Relaxed structures: MgPd4Zn2Ga

In MgPd4Zn2Ga, every Pd atom was replaced by Cu, Ag or Ir. Each began in the structure of MgPd4Zn2Ga, and the atoms and the lattice relaxed within its symmetry.

MgPd4Zn2Ga (P4/mmm), relaxed in optPBE-vdW (VASP):
{"group": "P4/mmm", "cell": {"a": 4.135, "c": 7.059}, "sites": [["Ga", "1d", 0.5, 0.5, 0.5], ["Mg", "1a", 0, 0, 0], ["Pd", "4i", 0, 0.5, 0.2586], ["Zn", "1b", 0, 0, 0.5], ["Zn", "1c", 0.5, 0.5, 0]]}

MgPd4Zn2Ga (P4/mmm), relaxed in r2SCAN+SOC (our DFT code):
{"group": "P4/mmm", "cell": {"a": 4.096, "c": 6.888}, "sites": [["Ga", "1d", 0.5, 0.5, 0.5], ["Mg", "1a", 0, 0, 0], ["Pd", "4i", 0, 0.5, 0.2605], ["Zn", "1b", 0, 0, 0.5], ["Zn", "1c", 0.5, 0.5, 0]]}

MgPd4Zn2Ga (P4/mmm), relaxed in HSE06 (our DFT code):
{"group": "P4/mmm", "cell": {"a": 4.139, "c": 6.815}, "sites": [["Ga", "1d", 0.5, 0.5, 0.5], ["Mg", "1a", 0, 0, 0], ["Pd", "4i", 0, 0.5, 0.2598], ["Zn", "1b", 0, 0, 0.5], ["Zn", "1c", 0.5, 0.5, 0]]}

MgPd4Zn2Ga (P4/mmm), relaxed in BLYP (SIESTA):
{"group": "P4/mmm", "cell": {"a": 4.218, "c": 7.081}, "sites": [["Ga", "1d", 0.5, 0.5, 0.5], ["Mg", "1a", 0, 0, 0], ["Pd", "4i", 0, 0.5, 0.2573], ["Zn", "1b", 0, 0, 0.5], ["Zn", "1c", 0.5, 0.5, 0]]}

MgCu4Zn2Ga (P4/mmm), relaxed in PBEsol (our DFT code):
{"group": "P4/mmm", "cell": {"a": 4.135, "c": 6.091}, "sites": [["Cu", "4i", 0, 0.5, 0.2638], ["Ga", "1d", 0.5, 0.5, 0.5], ["Mg", "1a", 0, 0, 0], ["Zn", "1b", 0, 0, 0.5], ["Zn", "1c", 0.5, 0.5, 0]]}

MgCu4Zn2Ga (P4/mmm), relaxed in optPBE-vdW (VASP):
{"group": "P4/mmm", "cell": {"a": 4.234, "c": 6.216}, "sites": [["Cu", "4i", 0, 0.5, 0.2611], ["Ga", "1d", 0.5, 0.5, 0.5], ["Mg", "1a", 0, 0, 0], ["Zn", "1b", 0, 0, 0.5], ["Zn", "1c", 0.5, 0.5, 0]]}

MgCu4Zn2Ga (P4/mmm), relaxed in r2SCAN+SOC (our DFT code):
{"group": "P4/mmm", "cell": {"a": 4.143, "c": 6.126}, "sites": [["Cu", "4i", 0, 0.5, 0.2635], ["Ga", "1d", 0.5, 0.5, 0.5], ["Mg", "1a", 0, 0, 0], ["Zn", "1b", 0, 0, 0.5], ["Zn", "1c", 0.5, 0.5, 0]]}

MgCu4Zn2Ga (P4/mmm), relaxed in HSE06 (our DFT code):
{"group": "P4/mmm", "cell": {"a": 4.224, "c": 6.131}, "sites": [["Cu", "4i", 0, 0.5, 0.2634], ["Ga", "1d", 0.5, 0.5, 0.5], ["Mg", "1a", 0, 0, 0], ["Zn", "1b", 0, 0, 0.5], ["Zn", "1c", 0.5, 0.5, 0]]}

MgAg4Zn2Ga (P4/mmm), relaxed in PBEsol (our DFT code):
{"group": "P4/mmm", "cell": {"a": 4.328, "c": 6.809}, "sites": [["Ag", "4i", 0, 0.5, 0.2567], ["Ga", "1d", 0.5, 0.5, 0.5], ["Mg", "1a", 0, 0, 0], ["Zn", "1b", 0, 0, 0.5], ["Zn", "1c", 0.5, 0.5, 0]]}

MgAg4Zn2Ga (P4/mmm), relaxed in optPBE-vdW (VASP):
{"group": "P4/mmm", "cell": {"a": 4.4, "c": 7.124}, "sites": [["Ag", "4i", 0, 0.5, 0.2524], ["Ga", "1d", 0.5, 0.5, 0.5], ["Mg", "1a", 0, 0, 0], ["Zn", "1b", 0, 0, 0.5], ["Zn", "1c", 0.5, 0.5, 0]]}

MgAg4Zn2Ga (P4/mmm), relaxed in r2SCAN+SOC (our DFT code):
{"group": "P4/mmm", "cell": {"a": 4.345, "c": 6.898}, "sites": [["Ag", "4i", 0, 0.5, 0.2561], ["Ga", "1d", 0.5, 0.5, 0.5], ["Mg", "1a", 0, 0, 0], ["Zn", "1b", 0, 0, 0.5], ["Zn", "1c", 0.5, 0.5, 0]]}

MgAg4Zn2Ga (P4/mmm), relaxed in HSE06 (our DFT code) (doubtful: it relaxed to a cell whose proportions differ from the given one's by over 8%):
{"group": "P4/mmm", "cell": {"a": 4.522, "c": 6.535}, "sites": [["Ag", "4i", 0, 0.5, 0.256], ["Ga", "1d", 0.5, 0.5, 0.5], ["Mg", "1a", 0, 0, 0], ["Zn", "1b", 0, 0, 0.5], ["Zn", "1c", 0.5, 0.5, 0]]}

MgIr4Zn2Ga (P4/mmm), relaxed in optPBE-vdW (VASP):
{"group": "P4/mmm", "cell": {"a": 4.334, "c": 6.143}, "sites": [["Ga", "1d", 0.5, 0.5, 0.5], ["Ir", "4i", 0, 0.5, 0.257], ["Mg", "1a", 0, 0, 0], ["Zn", "1b", 0, 0, 0.5], ["Zn", "1c", 0.5, 0.5, 0]]}

MgIr4Zn2Ga (P4/mmm), relaxed in r2SCAN+SOC (our DFT code):
{"group": "P4/mmm", "cell": {"a": 4.271, "c": 6.069}, "sites": [["Ga", "1d", 0.5, 0.5, 0.5], ["Ir", "4i", 0, 0.5, 0.2575], ["Mg", "1a", 0, 0, 0], ["Zn", "1b", 0, 0, 0.5], ["Zn", "1c", 0.5, 0.5, 0]]}

MgIr4Zn2Ga (P4/mmm), relaxed in HSE06 (our DFT code):
{"group": "P4/mmm", "cell": {"a": 4.275, "c": 6.056}, "sites": [["Ga", "1d", 0.5, 0.5, 0.5], ["Ir", "4i", 0, 0.5, 0.2575], ["Mg", "1a", 0, 0, 0], ["Zn", "1b", 0, 0, 0.5], ["Zn", "1c", 0.5, 0.5, 0]]}

MgIr4Zn2Ga (P4/mmm), relaxed in BLYP (SIESTA):
{"group": "P4/mmm", "cell": {"a": 4.394, "c": 6.218}, "sites": [["Ga", "1d", 0.5, 0.5, 0.5], ["Ir", "4i", 0, 0.5, 0.2566], ["Mg", "1a", 0, 0, 0], ["Zn", "1b", 0, 0, 0.5], ["Zn", "1c", 0.5, 0.5, 0]]}

MgAg4Zn2Ga (P4/mmm), held on the lattice of MgPd4Zn2Ga, relaxed in r2SCAN (our DFT code):
{"group": "P4/mmm", "cell": {"a": 4.094, "c": 6.894}, "sites": [["Ag", "4i", 0, 0.5, 0.2534], ["Ga", "1d", 0.5, 0.5, 0.5], ["Mg", "1a", 0, 0, 0], ["Zn", "1b", 0, 0, 0.5], ["Zn", "1c", 0.5, 0.5, 0]]}

MgAg4Zn2Ga (P4/mmm), held on the lattice of MgPd4Zn2Ga, relaxed in PBEsol (our DFT code):
{"group": "P4/mmm", "cell": {"a": 4.059, "c": 6.913}, "sites": [["Ag", "4i", 0, 0.5, 0.2538], ["Ga", "1d", 0.5, 0.5, 0.5], ["Mg", "1a", 0, 0, 0], ["Zn", "1b", 0, 0, 0.5], ["Zn", "1c", 0.5, 0.5, 0]]}

MgAg4Zn2Ga (P4/mmm), held on the lattice of MgPd4Zn2Ga, relaxed in optPBE-vdW (VASP):
{"group": "P4/mmm", "cell": {"a": 4.135, "c": 7.06}, "sites": [["Ag", "4i", 0, 0.5, 0.2518], ["Ga", "1d", 0.5, 0.5, 0.5], ["Mg", "1a", 0, 0, 0], ["Zn", "1b", 0, 0, 0.5], ["Zn", "1c", 0.5, 0.5, 0]]}

MgAg4Zn2Ga (P4/mmm), held on the lattice of MgPd4Zn2Ga, relaxed in r2SCAN+SOC (our DFT code):
{"group": "P4/mmm", "cell": {"a": 4.096, "c": 6.888}, "sites": [["Ag", "4i", 0, 0.5, 0.2534], ["Ga", "1d", 0.5, 0.5, 0.5], ["Mg", "1a", 0, 0, 0], ["Zn", "1b", 0, 0, 0.5], ["Zn", "1c", 0.5, 0.5, 0]]}

MgAg4Zn2Ga (P4/mmm), held on the lattice of MgPd4Zn2Ga, relaxed in HSE06 (our DFT code):
{"group": "P4/mmm", "cell": {"a": 4.139, "c": 6.815}, "sites": [["Ag", "4i", 0, 0.5, 0.2531], ["Ga", "1d", 0.5, 0.5, 0.5], ["Mg", "1a", 0, 0, 0], ["Zn", "1b", 0, 0, 0.5], ["Zn", "1c", 0.5, 0.5, 0]]}
